Relaxed structures: TiMoSSe3

In TiMoSSe3, one Se atom in 12 (site 1 of 3) was replaced by P or Sb. All runs used one cell of 24 atoms, in which the atoms and the lattice relaxed.

P substituting for Se (site 1 of 3) in TiMoSSe3 (P3m1), 1 in 12, relaxed in PBE+D3(BJ) (VASP):
{"group": "P3m1", "cell": {"a": 6.612, "c": 12.285}, "sites": [["Mo", "1a", 0, 0, 0.7577], ["Mo", "3d", 0.0002, 0.5001, 0.758], ["P", "1a", 0, 0, 0.124], ["S", "1c", "2/3", "1/3", 0.879], ["S", "3d", 0.1661, 0.3322, 0.8794], ["Se", "1a", 0, 0, 0.384], ["Se", "1c", "2/3", "1/3", 0.6212], ["Se", "3d", 0.1666, 0.3333, 0.6209], ["Se", "3d", 0.5002, 0.0004, 0.3811], ["Se", "3d", 0.5006, 0.0011, 0.1114], ["Ti", "1c", "2/3", "1/3", 0.2436], ["Ti", "3d", 0.1654, 0.3308, 0.246]]}

Sb substituting for Se (site 1 of 3) in TiMoSSe3 (P3m1), 1 in 12, relaxed in PBE+D3(BJ) (VASP):
{"group": "P3m1", "cell": {"a": 6.555, "c": 12.726}, "sites": [["Mo", "1a", 0, 0, 0.7535], ["Mo", "3d", 0.5003, 0.0006, 0.7538], ["S", "1c", "2/3", "1/3", 0.8729], ["S", "3d", 0.1667, 0.3333, 0.872], ["Sb", "1a", 0, 0, 0.0865], ["Se", "1a", 0, 0, 0.3835], ["Se", "1c", "2/3", "1/3", 0.621], ["Se", "3d", 0.1666, 0.3333, 0.6208], ["Se", "3d", 0.5008, 0.0016, 0.3861], ["Se", "3d", 0.501, 0.002, 0.1189], ["Ti", "1c", "2/3", "1/3", 0.2506], ["Ti", "3d", 0.1693, 0.3387, 0.259]]}
